Relaxed structures: Mg2CdSn3O6

Shear strain was applied to Mg2CdSn3O6 between [100] and [010]. The strain is the decrease of the right angle between them, in hundredths of a radian. Indices refer to the conventional cell of the ordered crystal (Cm). Only the atoms relaxed in the strained cells.

Mg2CdSn3O6 (Cm), relaxed in rev-vdW-DF2 (VASP):
{"group": "Cm", "cell": {"a": 14.47, "b": 5.475, "c": 5.473, "beta": 100.9}, "sites": [["Cd", "2a", 0.2944, 0.5, 0.3374], ["Mg", "2a", 0.1394, 0, 0.932], ["Mg", "2a", 0.4757, 0, 0.596], ["O", "4b", 0.0801, 0.2504, 0.6792], ["O", "4b", 0.2459, 0.2435, 0.0048], ["O", "4b", 0.4193, 0.2442, 0.3343], ["Sn", "2a", 0.0338, 0, 0.3565], ["Sn", "2a", 0.1981, 0.5, 0.7184], ["Sn", "2a", 0.3679, 0, 0.0231]]}

Mg2CdSn3O6 (Cm), relaxed in vdW-DF2 (SIESTA):
{"group": "Cm", "cell": {"a": 14.976, "b": 5.689, "c": 5.646, "beta": 100.34}, "sites": [["Cd", "2a", 0.204, 0, 0.6699], ["Mg", "2a", 0.0209, 0.5, 0.4107], ["Mg", "2a", 0.3593, 0.5, 0.0792], ["O", "4b", 0.0812, 0.2576, 0.6584], ["O", "4b", 0.2563, 0.2579, 0.9922], ["O", "4b", 0.4204, 0.2491, 0.3182], ["Sn", "2a", 0.132, 0.5, 0.9755], ["Sn", "2a", 0.3012, 0, 0.2806], ["Sn", "2a", 0.4668, 0.5, 0.6465]]}

Mg2CdSn3O6 (Cm), +2.25% shear strain between [100] and [010], relaxed in HSE06+D3 (VASP):
12
Lattice="-7.1899 -2.7825 0.0213 -7.1289 2.6218 0.0211 1.0393 0.0115 -5.326" pbc="T T T"
O -2.49 1.296 -5.315
Mg -1.018 -0.019 -4.977
Sn -9.24 -0.092 -3.801
O -7.607 -1.44 -3.597
O -7.614 1.259 -3.565
Mg -6.174 -0.081 -3.168
Sn -0.109 0.01 -1.908
Cd -11.013 -0.136 -1.775
O -5.629 1.254 -1.772
O -5.697 -1.389 -1.731
Sn -5.239 -0.045 -0.116
O -3.528 -1.351 -0.019

Mg2CdSn3O6 (Cm), +2.25% shear strain between [100] and [010], relaxed in rev-vdW-DF2 (VASP):
12
Lattice="-7.2659 -2.8191 0.0005 -7.2043 2.6563 0.0005 1.0348 0.0116 -5.3745" pbc="T T T"
Mg -1.053 -0.019 -5.009
Sn -9.359 -0.093 -3.861
O -7.688 -1.459 -3.666
O -7.696 1.275 -3.633
Mg -6.267 -0.084 -3.202
Sn -0.121 0.01 -1.916
O -5.756 -1.406 -1.774
Cd -11.146 -0.138 -1.813
O -5.686 1.268 -1.818
Sn -5.3 -0.045 -0.124
O -3.552 -1.366 -0.042
O -3.553 1.301 -0.01

Mg2CdSn3O6 (Cm), +2.25% shear strain between [100] and [010], relaxed in r2SCAN+D3(BJ) (VASP):
12
Lattice="-7.1963 -2.7867 0.0163 -7.1353 2.6258 0.0161 1.0365 0.0115 -5.3254" pbc="T T T"
Mg -1.025 -0.019 -4.975
Sn -9.253 -0.092 -3.805
O -7.609 -1.443 -3.609
O -7.616 1.262 -3.577
Mg -6.186 -0.082 -3.166
Sn -0.116 0.009 -1.904
Cd -11.029 -0.137 -1.783
O -5.635 1.255 -1.778
O -5.704 -1.39 -1.734
Sn -5.247 -0.044 -0.111
O -3.527 -1.351 -0.028
O -3.528 1.285 0.005

Mg2CdSn3O6 (Cm), +2.25% shear strain between [100] and [010], relaxed in vdW-DF2 (SIESTA):
12
Lattice="-7.5185 -2.9292 -0.0397 -7.4547 2.7601 -0.0394 1.041 0.0121 -5.5497" pbc="T T T"
Mg -1.148 -0.02 -5.121
Sn -9.713 -0.096 -4.047
O -7.967 -1.516 -3.844
O -7.972 1.319 -3.816
Mg -6.56 -0.087 -3.308
Sn -0.13 0.011 -1.965
O -5.88 1.307 -1.952
O -5.951 -1.45 -1.906
Cd -11.576 -0.142 -1.894
Sn -5.484 -0.045 -0.165
O -3.642 -1.411 -0.079
O -3.638 1.345 -0.046

Mg2CdSn3O6 (Cm), +4.5% shear strain between [100] and [010], relaxed in HSE06+D3 (VASP):
12
Lattice="-7.2204 -2.8628 0.0214 -7.0984 2.5415 0.021 1.0393 0.023 -5.326" pbc="T T T"
O -2.489 1.275 -5.3
Mg -1.018 -0.038 -4.976
Sn -9.24 -0.184 -3.802
O -7.605 -1.532 -3.611
O -7.618 1.169 -3.549
Mg -6.175 -0.163 -3.168
Sn -0.108 0.019 -1.908
Cd -11.013 -0.272 -1.775
O -5.596 1.186 -1.793
O -5.73 -1.455 -1.712
Sn -5.239 -0.089 -0.117
O -3.528 -1.385 -0.034

Mg2CdSn3O6 (Cm), +4.5% shear strain between [100] and [010], relaxed in rev-vdW-DF2 (VASP):
12
Lattice="-7.2967 -2.9005 0.0005 -7.1735 2.575 0.0005 1.0348 0.0233 -5.3745" pbc="T T T"
O -2.517 1.292 -5.369
Mg -1.053 -0.038 -5.008
Sn -9.359 -0.185 -3.861
O -7.685 -1.553 -3.681
O -7.7 1.182 -3.616
Mg -6.268 -0.167 -3.202
Sn -0.12 0.019 -1.915
O -5.791 -1.473 -1.752
Cd -11.147 -0.275 -1.813
O -5.651 1.199 -1.841
O -3.552 -1.4 -0.058
Sn -5.299 -0.088 -0.125

Mg2CdSn3O6 (Cm), +4.5% shear strain between [100] and [010], relaxed in r2SCAN+D3(BJ) (VASP):
12
Lattice="-7.2268 -2.8672 0.0163 -7.1048 2.5454 0.0161 1.0365 0.023 -5.3254" pbc="T T T"
O -2.491 1.275 -5.305
Mg -1.025 -0.038 -4.974
Sn -9.253 -0.183 -3.805
O -7.607 -1.535 -3.624
O -7.621 1.171 -3.56
Mg -6.187 -0.165 -3.166
Sn -0.115 0.019 -1.904
Cd -11.029 -0.273 -1.783
O -5.601 1.187 -1.8
O -5.738 -1.456 -1.714
Sn -5.247 -0.088 -0.112
O -3.526 -1.385 -0.044

Mg2CdSn3O6 (Cm), +4.5% shear strain between [100] and [010], relaxed in vdW-DF2 (SIESTA):
12
Lattice="-7.5504 -3.0138 -0.0399 -7.4228 2.6755 -0.0392 1.041 0.0242 -5.5497" pbc="T T T"
Mg -1.148 -0.039 -5.12
Sn -9.714 -0.191 -4.048
O -7.966 -1.613 -3.858
O -7.975 1.223 -3.8
Mg -6.561 -0.173 -3.307
Sn -0.129 0.02 -1.964
O -5.845 1.234 -1.974
O -5.987 -1.522 -1.883
Cd -11.576 -0.285 -1.895
Sn -5.483 -0.091 -0.166
O -11.186 -1.702 -0.072
O -3.643 -1.445 -0.096

Mg2CdSn3O6 (Cm), +6.75% shear strain between [100] and [010], relaxed in HSE06+D3 (VASP):
12
Lattice="-7.2509 -2.9431 0.0215 -7.068 2.4612 0.021 1.0393 0.0345 -5.326" pbc="T T T"
O -2.488 1.255 -5.286
Mg -1.018 -0.057 -4.975
Sn -9.241 -0.276 -3.802
O -7.603 -1.624 -3.625
O -7.622 1.079 -3.532
Mg -6.176 -0.244 -3.167
Sn -0.107 0.029 -1.907
Cd -11.013 -0.409 -1.776
O -5.562 1.118 -1.813
O -5.763 -1.521 -1.692
Sn -5.239 -0.133 -0.118
O -3.528 -1.419 -0.05

Mg2CdSn3O6 (Cm), +6.75% shear strain between [100] and [010], relaxed in rev-vdW-DF2 (VASP):
12
Lattice="-7.3275 -2.9819 0.0005 -7.1427 2.4936 0.0005 1.0348 0.0349 -5.3745" pbc="T T T"
O -2.517 1.271 -5.354
Mg -1.053 -0.057 -5.007
Sn -9.359 -0.278 -3.862
O -7.683 -1.646 -3.695
O -7.705 1.09 -3.599
Mg -6.269 -0.251 -3.201
Sn -0.119 0.029 -1.915
O -5.616 1.129 -1.864
Cd -11.146 -0.413 -1.813
O -5.825 -1.54 -1.731
O -3.551 -1.434 -0.075
Sn -5.299 -0.132 -0.126

Mg2CdSn3O6 (Cm), +6.75% shear strain between [100] and [010], relaxed in r2SCAN+D3(BJ) (VASP):
12
Lattice="-7.2574 -2.9476 0.0164 -7.0743 2.4649 0.016 1.0365 0.0345 -5.3254" pbc="T T T"
O -2.491 1.255 -5.29
Mg -1.025 -0.056 -4.972
Sn -9.254 -0.275 -3.806
O -7.605 -1.627 -3.638
O -7.625 1.081 -3.543
Mg -6.188 -0.246 -3.166
Sn -0.114 0.029 -1.903
Cd -11.029 -0.41 -1.783
O -5.567 1.118 -1.821
O -5.772 -1.522 -1.694
O -3.525 -1.419 -0.06
Sn -5.246 -0.133 -0.114

Mg2CdSn3O6 (Cm), +6.75% shear strain between [100] and [010], relaxed in vdW-DF2 (SIESTA):
12
Lattice="-7.5822 -3.0983 -0.04 -7.391 2.591 -0.039 1.041 0.0363 -5.5497" pbc="T T T"
O -10.176 -1.782 -5.606
Mg -1.149 -0.059 -5.12
Sn -9.714 -0.287 -4.048
O -7.964 -1.711 -3.872
O -7.978 1.128 -3.784
Mg -6.561 -0.26 -3.306
Sn -0.128 0.031 -1.965
O -5.81 1.161 -1.996
O -6.022 -1.593 -1.862
Cd -11.576 -0.428 -1.895
Sn -5.482 -0.138 -0.168
O -3.643 -1.48 -0.112
